Crystal record: BaTa2Se2S4 (Cm)

This crystal was derived from BaTa2S6 (C2/m) by replacing 33.3% of the S by Se in an ordered pattern.

HSE06: hybrid DFT (VASP), gave the structure
r2SCAN: meta-GGA DFT (VASP), relaxed for itself
PET-MAD-S 1.6: machine-learned potential, relaxed for itself
PBEsol: plane-wave DFT (VASP), relaxed for itself

Computing times, on virtual CPUs of a shared Intel Xeon server
Method | k-points | One run
HSE06 (VASP) | 3×3×2 | 6.2 min on 16 CPUs
PBEsol (VASP) | 6×6×3 | 5.3 min on 1 CPU
r2SCAN (VASP) | 6×6×3 | 5.5 min on 2 CPUs
DD-RSH-CAM (VASP) | 3×3×2 | 11 min on 8 CPUs
PET-MAD-S 1.6 | n/a | under 1 s on 1 CPU
One run is the wall time to compute the 9-atom cell from scratch, at fixed geometry with those k-points, plus any analysis of its bands, orbitals and charges, which differs between methods. One run of DD-RSH-CAM (VASP) leaves out the run for its permittivity. Semilocal runs correct the energies, forces and stresses of HSE06 (VASP) for a coarse k-mesh, and a single run's time leaves them out.

The formation energy's elemental references include the S8 molecule. The HSE06 k-mesh is coarse, which can put its gap about 0.05 eV off.

Property | HSE06 | r2SCAN | PET-MAD-S 1.6 | PBEsol
Band gap (eV) | 1.74 | 1.31 | n/a | 0.93
Formation energy (eV/atom) | −1.177 | −1.261 | −1.265 | −1.051
Volume per atom (Å³) | 27.91 | 28.04 | 27.87 | 27.07
Bulk modulus (GPa) | n/a | n/a | 39 | n/a
Harmonic-mean electron mass (m_e) | 0.900 | 1.070 | n/a | n/a
Harmonic-mean hole mass (m_e) | 0.53 | 0.55 | n/a | 0.44

In HSE06 the valence edge is mainly S p and Se p.

At 0 K, PET-MAD-S 1.6 finds it unstable, with imaginary vibration in a supercell of 36 atoms (down to 27i cm⁻¹).

Monoclinic, Cm (No. 8), with a = 11.889 Å, b = 4.720 Å, c = 9.553 Å, β = 110.4°
S 2a (0.0047, 0, 0.343), 2a (0.6923, 0, 0.544), 2a (0.3087, 0, 0.447), 2a (0.3167, 0, 0.843)
Se 2a (0.0014, 0, 0.680), 2a (0.6941, 0, 0.133)
Ba 2a (0.9760, 0, 0.012)
Ta 2a (0.8286, 0, 0.387), 2a (0.1775, 0, 0.612)

Ba has 3 S at 3.06 to 3.10 and 3 Se at 3.29 to 3.40 Å.